Computed properties of Li2HCl (R-3m)

The starting structure is that of LiCl (Fm-3m), with half of the Cl replaced by H in one ordered arrangement.

How was it computed?
Structure relaxed by PBEsol in our DFT code. Also run on that structure: the hybrid HSE06@PBE (GPAW). Relaxed separately: the machine-learned potential PET-MAD-S 1.6 and r2SCAN (our DFT code).

Computing times, on virtual CPUs of a shared Intel Xeon (Granite Rapids) server
Method | k-points | One run
PBEsol (our DFT code) | 11×11×11 | 12 s on 1 CPU
r2SCAN (our DFT code) | 11×11×11 | 26 s on 1 CPU
HSE06@PBE (GPAW) | 6×6×6 | not given
PET-MAD-S 1.6 | n/a | under 1 s on 1 CPU
One run is the wall time to compute the 4-atom cell from scratch, at fixed geometry with those k-points, plus any analysis of its bands, orbitals and charges, which differs between methods.

Where are the atoms?
The crystal is trigonal, R-3m (No. 166, hexagonal axes), with a = 3.328 Å, c = 15.937 Å. Its sites are H 3a (0, 0, 0); Li 6c (0, 0, 0.2607); Cl 3b (0, 0, 1/2). Li has 3 Cl at 2.44 and 3 H at 2.24 Å.

What does the calculation predict?
Band gap (eV): PBEsol gives 3.89, HSE06@PBE gives 5.12, r2SCAN gives 4.66
Formation energy (eV/atom): PBEsol gives −1.074, PET-MAD-S 1.6 gives −1.174, r2SCAN gives −1.172
Volume per atom (Å³): PBEsol gives 12.74, PET-MAD-S 1.6 gives 13.19, r2SCAN gives 13.15
Bulk modulus (GPa): PBEsol gives 33, PET-MAD-S 1.6 gives 31, r2SCAN gives 32
Harmonic-mean electron mass (m_e): PBEsol gives 0.455, r2SCAN gives 0.480
Harmonic-mean hole mass (m_e): PBEsol gives 0.74
Shear modulus (GPa): PBEsol gives 21, PET-MAD-S 1.6 gives 15, r2SCAN gives 18
Highest TO phonon at Γ (cm⁻¹): PBEsol gives 745, PET-MAD-S 1.6 gives 751, r2SCAN gives 766

In PBEsol the gap is direct; the valence edge is mainly H s.

What is known of its stability?
At 0 K, PBEsol finds no imaginary vibration at the zone centre, though PET-MAD-S 1.6 finds it unstable, with imaginary vibration in a supercell of 16 atoms (down to 75i cm⁻¹).